Relaxed structures: Ti4AlN3

Biaxial strain was applied to Ti4AlN3 in the (10-10) plane. Positive strain is tensile. The atoms and the rest of the lattice relaxed, so that the only stress is the imposed one.

Ti4AlN3 (P63/mmc), relaxed in r2SCAN (our DFT code):
{"group": "P6_3/mmc", "cell": {"a": 2.981, "c": 23.393}, "sites": [["Al", "2c", "1/3", "2/3", 0.25], ["N", "2a", 0, 0, 0], ["N", "4f", "1/3", "2/3", 0.6052], ["Ti", "4e", 0, 0, 0.1543], ["Ti", "4f", "1/3", "2/3", 0.0538]]}

Ti4AlN3 (P63/mmc), relaxed in LDA+U (our DFT code):
{"group": "P6_3/mmc", "cell": {"a": 2.959, "c": 23.23}, "sites": [["Al", "2c", "1/3", "2/3", 0.25], ["N", "2a", 0, 0, 0], ["N", "4f", "1/3", "2/3", 0.6056], ["Ti", "4e", 0, 0, 0.1541], ["Ti", "4f", "1/3", "2/3", 0.0535]]}

Ti4AlN3 (P63/mmc), relaxed in optPBE-vdW (VASP):
{"group": "P6_3/mmc", "cell": {"a": 3.004, "c": 23.495}, "sites": [["Al", "2c", "1/3", "2/3", 0.25], ["N", "2a", 0, 0, 0], ["N", "4f", "1/3", "2/3", 0.6057], ["Ti", "4e", 0, 0, 0.1546], ["Ti", "4f", "1/3", "2/3", 0.0538]]}

Ti4AlN3 (P63/mmc), relaxed in r2SCAN+D3(BJ) (our DFT code):
{"group": "P6_3/mmc", "cell": {"a": 2.966, "c": 23.278}, "sites": [["Al", "2c", "1/3", "2/3", 0.25], ["N", "2a", 0, 0, 0], ["N", "4f", "1/3", "2/3", 0.6054], ["Ti", "4e", 0, 0, 0.1547], ["Ti", "4f", "1/3", "2/3", 0.0539]]}

Ti4AlN3 (P63/mmc), relaxed in HSE06 (our DFT code):
{"group": "P6_3/mmc", "cell": {"a": 2.966, "c": 23.259}, "sites": [["Al", "2c", "1/3", "2/3", 0.25], ["N", "2a", 0, 0, 0], ["N", "4f", "1/3", "2/3", 0.605], ["Ti", "4e", 0, 0, 0.1542], ["Ti", "4f", "1/3", "2/3", 0.054]]}

Ti4AlN3 (P63/mmc), relaxed in HSE12s (our DFT code):
{"group": "P6_3/mmc", "cell": {"a": 2.957, "c": 23.217}, "sites": [["Al", "2c", "1/3", "2/3", 0.25], ["N", "2a", 0, 0, 0], ["N", "4f", "1/3", "2/3", 0.6048], ["Ti", "4e", 0, 0, 0.154], ["Ti", "4f", "1/3", "2/3", 0.0538]]}

Ti4AlN3 (P63/mmc), +1% biaxial strain in the (10-10) plane, relaxed in r2SCAN (our DFT code):
{"group": "Cmcm", "cell": {"a": 3.011, "b": 5.137, "c": 23.627}, "sites": [["Al", "4c", 0, 0.3374, 0.75], ["N", "4a", 0, 0, 0], ["N", "8f", 0, 0.3324, 0.1049], ["Ti", "8f", 0, 0.0012, 0.6537], ["Ti", "8f", 0, 0.3332, 0.5536]]}

Ti4AlN3 (P63/mmc), +1% biaxial strain in the (10-10) plane, relaxed in PBEsol (VASP):
{"group": "Cmcm", "cell": {"a": 2.995, "b": 5.109, "c": 23.487}, "sites": [["Al", "4c", 0, 0.3378, 0.75], ["N", "4a", 0, 0, 0], ["N", "8f", 0, 0.3321, 0.1051], ["Ti", "8f", 0, 0.0017, 0.6534], ["Ti", "8f", 0, 0.3334, 0.5535]]}

Ti4AlN3 (P63/mmc), +1% biaxial strain in the (10-10) plane, relaxed in LDA+U (our DFT code):
{"group": "Cmcm", "cell": {"a": 2.989, "b": 5.095, "c": 23.462}, "sites": [["Al", "4c", 0, 0.3381, 0.75], ["N", "4a", 0, 0, 0], ["N", "8f", 0, 0.3319, 0.1053], ["Ti", "8f", 0, 0.0021, 0.6535], ["Ti", "8f", 0, 0.3334, 0.5533]]}

Ti4AlN3 (P63/mmc), +1% biaxial strain in the (10-10) plane, relaxed in optPBE-vdW (VASP):
{"group": "Cmcm", "cell": {"a": 3.034, "b": 5.176, "c": 23.73}, "sites": [["Al", "4c", 0, 0.3373, 0.75], ["N", "4a", 0, 0, 0], ["N", "8f", 0, 0.3323, 0.1053], ["Ti", "8f", 0, 0.0014, 0.654], ["Ti", "8f", 0, 0.3333, 0.5536]]}

Ti4AlN3 (P63/mmc), +1% biaxial strain in the (10-10) plane, relaxed in r2SCAN+D3(BJ) (our DFT code):
{"group": "Cmcm", "cell": {"a": 2.996, "b": 5.111, "c": 23.512}, "sites": [["Al", "4c", 0, 0.3377, 0.75], ["N", "4a", 0, 0, 0], ["N", "8f", 0, 0.3322, 0.105], ["Ti", "8f", 0, 0.0015, 0.6541], ["Ti", "8f", 0, 0.3334, 0.5537]]}

Ti4AlN3 (P63/mmc), +1% biaxial strain in the (10-10) plane, relaxed in HSE12s (our DFT code):
{"group": "Cmcm", "cell": {"a": 2.987, "b": 5.103, "c": 23.448}, "sites": [["Al", "4c", 0, 0.3351, 0.75], ["N", "4a", 0, 0, 0], ["N", "8f", 0, 0.3335, 0.1046], ["Ti", "8f", 0, 0.0005, 0.1531], ["Ti", "8f", 0, 0.3328, 0.5532]]}

Ti4AlN3 (P63/mmc), +2% biaxial strain in the (10-10) plane, relaxed in r2SCAN (our DFT code):
{"group": "Cmcm", "cell": {"a": 3.041, "b": 5.111, "c": 23.861}, "sites": [["Al", "4c", 0, 0.341, 0.75], ["N", "4a", 0, 0, 0], ["N", "8f", 0, 0.3314, 0.1045], ["Ti", "8f", 0, 0.0025, 0.6531], ["Ti", "8f", 0, 0.3332, 0.5534]]}

Ti4AlN3 (P63/mmc), +2% biaxial strain in the (10-10) plane, relaxed in PBEsol (VASP):
{"group": "Cmcm", "cell": {"a": 3.025, "b": 5.083, "c": 23.719}, "sites": [["Al", "4c", 0, 0.3419, 0.75], ["N", "4a", 0, 0, 0], ["N", "8f", 0, 0.3308, 0.1048], ["Ti", "8f", 0, 0.0035, 0.6528], ["Ti", "8f", 0, 0.3336, 0.5533]]}

Ti4AlN3 (P63/mmc), +2% biaxial strain in the (10-10) plane, relaxed in LDA+U (our DFT code):
{"group": "Cmcm", "cell": {"a": 3.018, "b": 5.068, "c": 23.694}, "sites": [["Al", "4c", 0, 0.3421, 0.75], ["N", "4a", 0, 0, 0], ["N", "8f", 0, 0.3307, 0.1049], ["Ti", "8f", 0, 0.0038, 0.653], ["Ti", "8f", 0, 0.3337, 0.5532]]}

Ti4AlN3 (P63/mmc), +2% biaxial strain in the (10-10) plane, relaxed in optPBE-vdW (VASP):
{"group": "Cmcm", "cell": {"a": 3.064, "b": 5.151, "c": 23.965}, "sites": [["Al", "4c", 0, 0.3406, 0.75], ["N", "4a", 0, 0, 0], ["N", "8f", 0, 0.3314, 0.105], ["Ti", "8f", 0, 0.0028, 0.6534], ["Ti", "8f", 0, 0.3333, 0.5535]]}

Ti4AlN3 (P63/mmc), +2% biaxial strain in the (10-10) plane, relaxed in r2SCAN+D3(BJ) (our DFT code):
{"group": "Cmcm", "cell": {"a": 3.026, "b": 5.085, "c": 23.744}, "sites": [["Al", "4c", 0, 0.3417, 0.75], ["N", "4a", 0, 0, 0], ["N", "8f", 0, 0.3311, 0.1047], ["Ti", "8f", 0, 0.0029, 0.6535], ["Ti", "8f", 0, 0.3335, 0.5535]]}

Ti4AlN3 (P63/mmc), +2% biaxial strain in the (10-10) plane, relaxed in HSE12s (our DFT code):
{"group": "Cmcm", "cell": {"a": 3.017, "b": 5.075, "c": 23.681}, "sites": [["Al", "4c", 0, 0.3402, 0.75], ["N", "4a", 0, 0, 0], ["N", "8f", 0, 0.3314, 0.1041], ["Ti", "8f", 0, 0.0024, 0.6526], ["Ti", "8f", 0, 0.3332, 0.5533]]}

Ti4AlN3 (P63/mmc), +3% biaxial strain in the (10-10) plane, relaxed in r2SCAN (our DFT code):
{"group": "Cmcm", "cell": {"a": 3.07, "b": 5.088, "c": 24.095}, "sites": [["Al", "4c", 0, 0.3438, 0.75], ["N", "4a", 0, 0, 0], ["N", "8f", 0, 0.3308, 0.1042], ["Ti", "8f", 0, 0.0033, 0.6525], ["Ti", "8f", 0, 0.3333, 0.5532]]}

Ti4AlN3 (P63/mmc), +3% biaxial strain in the (10-10) plane, relaxed in PBEsol (VASP):
{"group": "Cmcm", "cell": {"a": 3.054, "b": 5.06, "c": 23.952}, "sites": [["Al", "4c", 0, 0.3451, 0.75], ["N", "4a", 0, 0, 0], ["N", "8f", 0, 0.3299, 0.1045], ["Ti", "8f", 0, 0.0049, 0.6521], ["Ti", "8f", 0, 0.3338, 0.5531]]}

Ti4AlN3 (P63/mmc), +3% biaxial strain in the (10-10) plane, relaxed in LDA+U (our DFT code):
{"group": "Cmcm", "cell": {"a": 3.048, "b": 5.043, "c": 23.927}, "sites": [["Al", "4c", 0, 0.3453, 0.75], ["N", "4a", 0, 0, 0], ["N", "8f", 0, 0.3298, 0.1046], ["Ti", "8f", 0, 0.0052, 0.6523], ["Ti", "8f", 0, 0.334, 0.553]]}

Ti4AlN3 (P63/mmc), +3% biaxial strain in the (10-10) plane, relaxed in optPBE-vdW (VASP):
{"group": "Cmcm", "cell": {"a": 3.094, "b": 5.127, "c": 24.2}, "sites": [["Al", "4c", 0, 0.3433, 0.75], ["N", "4a", 0, 0, 0], ["N", "8f", 0, 0.3307, 0.1046], ["Ti", "8f", 0, 0.0039, 0.6527], ["Ti", "8f", 0, 0.3333, 0.5533]]}

Ti4AlN3 (P63/mmc), +3% biaxial strain in the (10-10) plane, relaxed in r2SCAN+D3(BJ) (our DFT code):
{"group": "Cmcm", "cell": {"a": 3.055, "b": 5.063, "c": 23.977}, "sites": [["Al", "4c", 0, 0.3448, 0.75], ["N", "4a", 0, 0, 0], ["N", "8f", 0, 0.3304, 0.1044], ["Ti", "8f", 0, 0.0039, 0.6529], ["Ti", "8f", 0, 0.3335, 0.5533]]}

Ti4AlN3 (P63/mmc), +3% biaxial strain in the (10-10) plane, relaxed in HSE06 (our DFT code):
{"group": "Cmcm", "cell": {"a": 3.054, "b": 5.056, "c": 23.961}, "sites": [["Al", "4c", 0, 0.3444, 0.75], ["N", "4a", 0, 0, 0], ["N", "8f", 0, 0.3302, 0.1041], ["Ti", "8f", 0, 0.004, 0.6523], ["Ti", "8f", 0, 0.3337, 0.5535]]}

Ti4AlN3 (P63/mmc), +3% biaxial strain in the (10-10) plane, relaxed in HSE12s (our DFT code):
{"group": "Cmcm", "cell": {"a": 3.046, "b": 5.042, "c": 23.913}, "sites": [["Al", "4c", 0, 0.3441, 0.75], ["N", "4a", 0, 0, 0], ["N", "8f", 0, 0.3304, 0.1039], ["Ti", "8f", 0, 0.0036, 0.6522], ["Ti", "8f", 0, 0.3337, 0.5534]]}

Ti4AlN3 (P63/mmc), +3% biaxial strain in the (10-10) plane, other dimensions held, relaxed in r2SCAN (our DFT code):
{"group": "Cmcm", "cell": {"a": 3.07, "b": 5.163, "c": 24.095}, "sites": [["Al", "4c", 0, 0.3396, 0.75], ["N", "4a", 0, 0, 0], ["N", "8f", 0, 0.332, 0.104], ["Ti", "8f", 0, 0.0018, 0.652], ["Ti", "8f", 0, 0.3326, 0.553]]}

Ti4AlN3 (P63/mmc), +3% biaxial strain in the (10-10) plane, other dimensions held, relaxed in PBEsol (VASP):
{"group": "Cmcm", "cell": {"a": 3.054, "b": 5.136, "c": 23.952}, "sites": [["Al", "4c", 0, 0.3404, 0.75], ["N", "4a", 0, 0, 0], ["N", "8f", 0, 0.3314, 0.1042], ["Ti", "8f", 0, 0.0028, 0.6516], ["Ti", "8f", 0, 0.333, 0.5529]]}

Ti4AlN3 (P63/mmc), +3% biaxial strain in the (10-10) plane, other dimensions held, relaxed in LDA+U (our DFT code):
{"group": "Cmcm", "cell": {"a": 3.048, "b": 5.125, "c": 23.927}, "sites": [["Al", "4c", 0, 0.3401, 0.75], ["N", "4a", 0, 0, 0], ["N", "8f", 0, 0.3316, 0.1044], ["Ti", "8f", 0, 0.0025, 0.6519], ["Ti", "8f", 0, 0.3331, 0.5528]]}

Ti4AlN3 (P63/mmc), +3% biaxial strain in the (10-10) plane, other dimensions held, relaxed in optPBE-vdW (VASP):
{"group": "Cmcm", "cell": {"a": 3.094, "b": 5.203, "c": 24.2}, "sites": [["Al", "4c", 0, 0.3392, 0.75], ["N", "4a", 0, 0, 0], ["N", "8f", 0, 0.332, 0.1044], ["Ti", "8f", 0, 0.002, 0.6523], ["Ti", "8f", 0, 0.3327, 0.5531]]}

Ti4AlN3 (P63/mmc), +3% biaxial strain in the (10-10) plane, other dimensions held, relaxed in r2SCAN+D3(BJ) (our DFT code):
{"group": "Cmcm", "cell": {"a": 3.055, "b": 5.138, "c": 23.977}, "sites": [["Al", "4c", 0, 0.3402, 0.75], ["N", "4a", 0, 0, 0], ["N", "8f", 0, 0.3318, 0.1042], ["Ti", "8f", 0, 0.0021, 0.6525], ["Ti", "8f", 0, 0.3328, 0.5532]]}

Ti4AlN3 (P63/mmc), +3% biaxial strain in the (10-10) plane, other dimensions held, relaxed in HSE12s (our DFT code):
{"group": "Cmcm", "cell": {"a": 3.046, "b": 5.123, "c": 23.913}, "sites": [["Al", "4c", 0, 0.3367, 0.75], ["N", "4a", 0, 0, 0], ["N", "8f", 0, 0.3334, 0.1036], ["Ti", "8f", 0, 0.0005, 0.1514], ["Ti", "8f", 0, 0.3325, 0.5527]]}
